Relaxed structures: Mg6InBi5

Films of Mg6InBi5 with (010) faces were cut to different thicknesses. Each has the bulk's composition, and bare surfaces. Indices refer to the conventional cell of the ordered crystal (P-1). The in-plane lattice was held at the bulk's, and all atoms relaxed.

Mg6InBi5 (P-1), relaxed in r2SCAN:
{"group": "P-1", "cell": {"a": 6.719, "b": 6.786, "c": 7.866, "alpha": 87.3, "beta": 71.11, "gamma": 76.5}, "sites": [["Bi", "1f", 0.5, 0, 0.5], ["Bi", "2i", 0.1339, 0.7273, 0.5641], ["Bi", "2i", 0.3108, 0.3572, 0.0169], ["In", "1a", 0, 0, 0], ["Mg", "2i", 0.079, 0.324, 0.7277], ["Mg", "2i", 0.3105, 0.9506, 0.2125], ["Mg", "2i", 0.4758, 0.4161, 0.313]]}

The (010) surface of Mg6InBi5 (P-1), 6.5 Å film, relaxed in PBEsol:
12
Lattice="6.6884 0.0006 0 -2.619 7.3593 0 0 0 18.4424" pbc="T T F"
Bi -1.766 7.18 6.774
Mg 0.729 5.772 7.229
Bi 3.35 4.472 7.425
Mg 5.247 2.112 7.589
Mg 2.515 1.151 8.896
Bi 0.518 3.425 9.221
In 2.552 7.105 9.221
Mg -1.48 5.699 9.547
Mg 2.477 4.739 10.854
Bi 4.374 2.379 11.017
Mg 0.306 1.078 11.213
Bi 0.182 7.029 11.669

The (010) surface of Mg6InBi5 (P-1), 13.1 Å film, relaxed in PBEsol:
24
Lattice="6.6884 0.0006 0 -2.619 7.3593 0 0 0 24.9859" pbc="T T F"
Bi -1.713 7.176 6.711
Bi 3.51 4.37 6.867
Mg 1.208 6.424 7.221
Mg 5.634 2.167 7.821
Mg 2.448 1.31 8.897
Bi 1.171 3.987 9.081
Mg -1.617 5.612 9.274
In 2.585 7.314 9.861
Bi 4.741 3.01 10.756
Bi -0.097 7.067 11.429
Mg 2.403 4.916 11.705
Mg 0.566 1.907 11.882
Mg -1.047 4.688 13.104
Mg 3.804 1.68 13.28
Bi 3.685 6.888 13.557
Bi 1.466 3.586 14.23
In 1.002 6.641 15.125
Mg 1.135 0.984 15.711
Bi 5.036 2.609 15.905
Mg 3.759 5.286 16.089
Mg 0.573 4.429 17.165
Mg 4.999 0.172 17.765
Bi 2.697 2.226 18.119
Bi -1.388 6.779 18.274

The (010) surface of Mg6InBi5 (P-1), 13.1 Å film, relaxed in r2SCAN:
24
Lattice="6.7168 0.0377 0 -2.5894 7.4307 0 0 0 24.9859" pbc="T T F"
Bi -1.755 7.021 6.597
Bi 3.432 4.363 6.708
Mg 0.926 6.025 7.111
Mg 5.406 2.473 7.973
Mg 2.269 1.111 8.755
Bi 1.168 3.838 9.099
Mg -1.788 5.609 9.35
In 2.45 7.388 9.525
Bi 4.739 3.003 10.889
Bi -0.09 7.15 11.335
Mg 2.425 5.228 11.619
Mg 0.527 1.857 11.999
Mg -0.974 4.813 12.987
Mg 3.845 1.48 13.367
Bi 3.77 6.988 13.651
Bi 1.53 3.705 14.096
In 1.231 6.75 15.461
Mg 1.341 1.061 15.636
Bi 5.102 2.87 15.887
Mg 4.001 5.596 16.231
Mg 0.864 4.234 17.013
Mg 5.344 0.683 17.875
Bi 2.838 2.344 18.278
Bi -1.281 7.08 18.389

The (010) surface of Mg6InBi5 (P-1), 19.6 Å film, relaxed in PBEsol:
36
Lattice="6.6884 0.0006 0 -2.619 7.3593 0 0 0 31.5294" pbc="T T F"
Bi 3.378 4.521 6.755
Bi -1.891 7.296 6.803
Mg 0.999 6.477 7.168
Mg 5.405 2.438 7.824
Mg 2.36 1.343 8.967
Bi 1.1 4.013 8.962
Mg -1.635 5.628 9.345
In 5.185 0.056 9.647
Bi 4.68 2.994 10.851
Mg 2.344 5.073 11.453
Bi -0.131 7.174 11.486
Mg 0.58 2.016 11.941
Mg -0.981 4.776 13.092
Bi 3.613 6.87 13.474
Mg 3.909 1.614 13.554
Bi 1.726 3.792 14.059
Mg 1.125 1.037 15.411
Bi -0.999 3.17 15.765
In 1.035 6.85 15.765
Mg 3.565 5.304 16.118
Bi 2.964 2.549 17.471
Mg 0.781 4.728 17.976
Bi -1.542 6.831 18.056
Mg 5.671 1.565 18.437
Mg 4.11 4.325 19.588
Bi 2.201 6.526 20.044
Mg 2.346 1.268 20.076
Bi 0.01 3.347 20.678
In -0.495 6.285 21.883
Mg 6.325 0.713 22.184
Bi 3.59 2.329 22.567
Mg 2.33 4.998 22.562
Mg -0.715 3.903 23.705
Mg 1.072 7.224 24.361
Bi 3.962 6.405 24.727
Bi 1.312 1.821 24.774

The (010) surface of Mg6InBi5 (P-1), 19.6 Å film, relaxed in r2SCAN:
36
Lattice="6.7168 0.0377 0 -2.5894 7.4307 0 0 0 31.5294" pbc="T T F"
Bi 3.397 4.376 6.636
Bi -1.764 7.005 6.552
Mg 0.929 6.048 7.092
Mg 5.333 2.512 7.924
Mg 2.186 1.065 8.754
Bi 1.127 3.794 9.014
Mg -1.791 5.597 9.315
In 2.444 7.452 9.476
Bi 4.772 2.993 10.888
Mg 2.35 5.224 11.443
Bi -0.132 7.149 11.355
Mg 0.633 1.95 11.964
Mg -0.933 4.785 13.046
Mg 3.918 1.535 13.489
Bi 3.707 6.945 13.523
Bi 1.766 3.778 13.991
Mg 1.145 1.1 15.432
Bi -0.986 3.202 15.765
In 1.078 6.936 15.765
Mg 3.6 5.341 16.097
Bi 2.979 2.663 17.539
Mg 0.827 4.906 18.04
Bi -1.551 6.927 18.006
Mg 5.678 1.656 18.484
Mg 4.112 4.491 19.565
Mg 2.395 1.217 20.087
Bi 2.288 6.723 20.175
Bi -0.027 3.448 20.641
In -0.289 6.42 22.053
Mg -0.18 0.806 22.214
Bi 3.618 2.647 22.515
Mg 2.559 5.376 22.775
Mg -0.588 3.929 23.606
Mg 3.816 0.394 24.437
Bi 1.348 2.065 24.894
Bi 3.919 6.866 24.977
